Computed properties of Pt2CoIrSi4 (Pm)

Pt2CoIrSi4 was modelled from Pt2PdNiSi4 (Pm; itself made from NiSi by substitution) by replacing Pd by Co, then replacing Ni by Ir.

VASP relaxed the cell in PBE, with PBE PAW potentials (Si, Co, Ir, Pt), a 500 eV cutoff, Gaussian smearing of 0.1 eV. A copy was also relaxed with the machine-learned potential PET-OMat-S.

Computing times, on virtual CPUs of a shared server
Method | k-points | One run
PBE (VASP) | 7×10×6 | not given
r2SCAN (Quantum ESPRESSO) | 7×10×6 | 7.9 min on 16 CPUs
PET-OMat-S | n/a | under 1 s on 1 CPU
One run is the wall time to compute the 8-atom cell from scratch, at fixed geometry with those k-points, plus any analysis of its bands, orbitals and charges, which differs between methods.

The density of states is a broadened average over interpolated bands, and can be 20% or more from the value at the Fermi level itself. The properties listed below are for a state with no moment on Co.

data_Pt2CoIrSi4
_symmetry_space_group_name_H-M 'Pm'
_symmetry_Int_Tables_number 6
_cell_length_a 5.39
_cell_length_b 3.505
_cell_length_c 6.025
_cell_angle_alpha 90
_cell_angle_beta 90.2
_cell_angle_gamma 90
loop_
_atom_site_label
_atom_site_fract_x
_atom_site_fract_y
_atom_site_fract_z
Si1 0.8242 0.5 0.5694
Si2 0.168 0 0.4116
Si3 0.3191 0.5 0.9246
Si4 0.6897 0 0.0825
Ir1 0.5004 0 0.6976
Co1 0.9985 0.5 0.2068
Pt1 0.4964 0.5 0.2974
Pt2 0.0037 0 0.8102

At 0 K, PET-OMat-S finds it unstable, with imaginary vibration in a supercell of 64 atoms (down to 26i cm⁻¹).

Property | Method and value
Formation energy (eV/atom) | PBE gives −0.665, PET-OMat-S gives −0.651
Volume per atom (Å³) | PBE gives 14.23, PET-OMat-S gives 14.26
Bulk modulus (GPa) | PET-OMat-S gives 190
Density of states at E_F (states/eV per atom) | PBE gives 0.19

It has no band gap in PBE.